Relaxed structures: KZn4As3

In KZn4As3, every K atom was replaced by Na, Rb or Cs. Each began in the structure of KZn4As3, and the atoms and the lattice relaxed within its symmetry.

KZn4As3 (P4/mmm), relaxed in HSE06 (VASP):
{"group": "P4/mmm", "cell": {"a": 4.162, "c": 10.282}, "sites": [["As", "1b", 0, 0, 0.5], ["As", "2h", 0.5, 0.5, 0.2042], ["K", "1a", 0, 0, 0], ["Zn", "4i", 0, 0.5, 0.3392]]}

KZn4As3 (P4/mmm), relaxed in PBEsol (GPAW):
{"group": "P4/mmm", "cell": {"a": 4.096, "c": 10.075}, "sites": [["As", "1b", 0, 0, 0.5], ["As", "2h", 0.5, 0.5, 0.1982], ["K", "1a", 0, 0, 0], ["Zn", "4i", 0, 0.5, 0.3379]]}

KZn4As3 (P4/mmm), relaxed in LDA (VASP):
{"group": "P4/mmm", "cell": {"a": 4.051, "c": 9.925}, "sites": [["As", "1b", 0, 0, 0.5], ["As", "2h", 0.5, 0.5, 0.195], ["K", "1a", 0, 0, 0], ["Zn", "4i", 0, 0.5, 0.3365]]}

KZn4As3 (P4/mmm), relaxed in MS1 (VASP):
{"group": "P4/mmm", "cell": {"a": 4.133, "c": 10.338}, "sites": [["As", "1b", 0, 0, 0.5], ["As", "2h", 0.5, 0.5, 0.208], ["K", "1a", 0, 0, 0], ["Zn", "4i", 0, 0.5, 0.3429]]}

NaZn4As3 (P4/mmm), unstable to distortion according to a learned potential, relaxed in HSE06 (VASP):
{"group": "P4/mmm", "cell": {"a": 4.119, "c": 9.958}, "sites": [["As", "1b", 0, 0, 0.5], ["As", "2h", 0.5, 0.5, 0.1904], ["Na", "1a", 0, 0, 0], ["Zn", "4i", 0, 0.5, 0.333]]}

RbZn4As3 (P4/mmm), relaxed in HSE06 (VASP):
{"group": "P4/mmm", "cell": {"a": 4.18, "c": 10.475}, "sites": [["As", "1b", 0, 0, 0.5], ["As", "2h", 0.5, 0.5, 0.2114], ["Rb", "1a", 0, 0, 0], ["Zn", "4i", 0, 0.5, 0.3426]]}

CsZn4As3 (P4/mmm), relaxed in HSE06 (VASP):
{"group": "P4/mmm", "cell": {"a": 4.202, "c": 10.735}, "sites": [["As", "1b", 0, 0, 0.5], ["As", "2h", 0.5, 0.5, 0.2201], ["Cs", "1a", 0, 0, 0], ["Zn", "4i", 0, 0.5, 0.3467]]}

CsZn4As3 (P4/mmm), relaxed in PBEsol (GPAW):
{"group": "P4/mmm", "cell": {"a": 4.137, "c": 10.499}, "sites": [["As", "1b", 0, 0, 0.5], ["As", "2h", 0.5, 0.5, 0.2145], ["Cs", "1a", 0, 0, 0], ["Zn", "4i", 0, 0.5, 0.3457]]}

CsZn4As3 (P4/mmm), relaxed in LDA (VASP):
{"group": "P4/mmm", "cell": {"a": 4.092, "c": 10.367}, "sites": [["As", "1b", 0, 0, 0.5], ["As", "2h", 0.5, 0.5, 0.2125], ["Cs", "1a", 0, 0, 0], ["Zn", "4i", 0, 0.5, 0.3448]]}

CsZn4As3 (P4/mmm), relaxed in MS1 (VASP):
{"group": "P4/mmm", "cell": {"a": 4.158, "c": 10.869}, "sites": [["As", "1b", 0, 0, 0.5], ["As", "2h", 0.5, 0.5, 0.2236], ["Cs", "1a", 0, 0, 0], ["Zn", "4i", 0, 0.5, 0.3498]]}

RbZn4As3 (P4/mmm), held on the lattice of KZn4As3, relaxed in HSE06 (VASP):
{"group": "P4/mmm", "cell": {"a": 4.162, "c": 10.279}, "sites": [["As", "1b", 0, 0, 0.5], ["As", "2h", 0.5, 0.5, 0.2067], ["Rb", "1a", 0, 0, 0], ["Zn", "4i", 0, 0.5, 0.3405]]}

RbZn4As3 (P4/mmm), held on the lattice of KZn4As3, relaxed in PBEsol (GPAW):
{"group": "P4/mmm", "cell": {"a": 4.102, "c": 10.047}, "sites": [["As", "1b", 0, 0, 0.5], ["As", "2h", 0.5, 0.5, 0.2009], ["Rb", "1a", 0, 0, 0], ["Zn", "4i", 0, 0.5, 0.3394]]}

RbZn4As3 (P4/mmm), held on the lattice of KZn4As3, relaxed in r2SCAN (VASP):
{"group": "P4/mmm", "cell": {"a": 4.125, "c": 10.211}, "sites": [["As", "1b", 0, 0, 0.5], ["As", "2h", 0.5, 0.5, 0.2053], ["Rb", "1a", 0, 0, 0], ["Zn", "4i", 0, 0.5, 0.3401]]}
